Crystal record: PtNiGe (Pmmn)

The starting structure is that of PtGe2 (Pnnm), with half of the Ge replaced by Ni in one ordered arrangement.

Method
The DFT code relaxed the cell in PBEsol, with the DFT code's soft PAW datasets, plane waves to 420 eV, Gaussian smearing of 0.1 eV. A copy was also relaxed with the machine-learned potential MACE-MPA-0.

Computing times, on virtual CPUs of a shared Intel Xeon (Granite Rapids) server
Method | k-points | One run
PBEsol | 13×5×10 | 98 s on 1 CPU
r2SCAN | 13×5×10 | 2 min on 1 CPU
MACE-MPA-0 | n/a | under 1 s on 1 CPU
One run is the wall time to compute the 6-atom cell from scratch, at fixed geometry with those k-points, plus any analysis of its bands, orbitals and charges, which differs between methods.

The density of states is a broadened average over interpolated bands, and can be 20% or more from the value at the Fermi level itself. The properties listed below are for a state with no moment on Ni.

Structure
The crystal is orthorhombic (Pmmn). Its primitive cell in extended XYZ format, in Å:
6
Lattice="2.7965 0 0 0 7.9708 0 0 0 3.6791" pbc="T T T"
Ni 0 0.744 1.84
Ni 1.398 7.227 0
Ge 0 6.377 1.84
Ge 1.398 1.594 0
Pt 0 4.798 0
Pt 1.398 3.173 1.84

Stability
At 0 K, PBEsol finds no imaginary vibration at the zone centre.

Properties
Property | Method and value
Formation energy (eV/atom) | PBEsol gives −0.305, MACE-MPA-0 gives −0.283
Volume per atom (Å³) | PBEsol gives 13.67, MACE-MPA-0 gives 14.20
Bulk modulus (GPa) | PBEsol gives 199, MACE-MPA-0 gives 176
Density of states at E_F (states/eV per atom) | PBEsol gives 0.51
Shear modulus (GPa) | PBEsol gives 53, MACE-MPA-0 gives 50
Debye temperature from elasticity (K) | PBEsol gives 281, MACE-MPA-0 gives 275
Highest phonon at Γ (cm⁻¹) | PBEsol gives 265, MACE-MPA-0 gives 251

It has no band gap in PBEsol, and the states at the Fermi level are mainly Pt d and Ni d.